Relaxed structures: BaSrZrGeO6

In BaSrZrGeO6, one Ba atom in 4 was replaced by K or La. All runs used one cell of 40 atoms, in which the atoms and the lattice relaxed.

K substituting for Ba in BaSrZrGeO6 (F-43m), 1 in 4, relaxed in r2SCAN (VASP):
{"group": "P-43m", "cell": {"a": 8.002}, "sites": [["Ba", "3c", 0, 0.5, 0.5], ["Ge", "4e", 0.2494, 0.2494, 0.7506], ["K", "1a", 0, 0, 0], ["O", "12i", 0.0117, 0.2516, 0.7484], ["O", "12i", 0.25, 0.25, 0.5103], ["Sr", "1b", 0.5, 0.5, 0.5], ["Sr", "3d", 0, 0, 0.5], ["Zr", "4e", 0.2467, 0.2467, 0.2467]]}

K substituting for Ba in BaSrZrGeO6 (F-43m), 1 in 4, relaxed in PBEsol (VASP):
{"group": "P-43m", "cell": {"a": 7.977}, "sites": [["Ba", "3c", 0, 0.5, 0.5], ["Ge", "4e", 0.2496, 0.2496, 0.7504], ["K", "1a", 0, 0, 0], ["O", "12i", 0.0112, 0.2521, 0.7479], ["O", "12i", 0.2502, 0.2502, 0.5096], ["Sr", "1b", 0.5, 0.5, 0.5], ["Sr", "3d", 0, 0, 0.5], ["Zr", "4e", 0.2469, 0.2469, 0.2469]]}

La substituting for Ba in BaSrZrGeO6 (F-43m), 1 in 4, relaxed in r2SCAN (VASP):
{"group": "P-43m", "cell": {"a": 8.006}, "sites": [["Ba", "3c", 0, 0.5, 0.5], ["Ge", "4e", 0.2488, 0.2488, 0.7512], ["La", "1a", 0, 0, 0], ["O", "12i", 0.0107, 0.2437, 0.7563], ["O", "12i", 0.2482, 0.2482, 0.5126], ["Sr", "1b", 0.5, 0.5, 0.5], ["Sr", "3d", 0, 0, 0.5], ["Zr", "4e", 0.2503, 0.2503, 0.2503]]}

La substituting for Ba in BaSrZrGeO6 (F-43m), 1 in 4, relaxed in PBEsol (VASP):
{"group": "P-43m", "cell": {"a": 7.985}, "sites": [["Ba", "3c", 0, 0.5, 0.5], ["Ge", "4e", 0.249, 0.249, 0.751], ["La", "1a", 0, 0, 0], ["O", "12i", 0.0096, 0.2435, 0.7565], ["O", "12i", 0.2482, 0.2482, 0.5112], ["Sr", "1b", 0.5, 0.5, 0.5], ["Sr", "3d", 0, 0, 0.5], ["Zr", "4e", 0.2502, 0.2502, 0.2502]]}
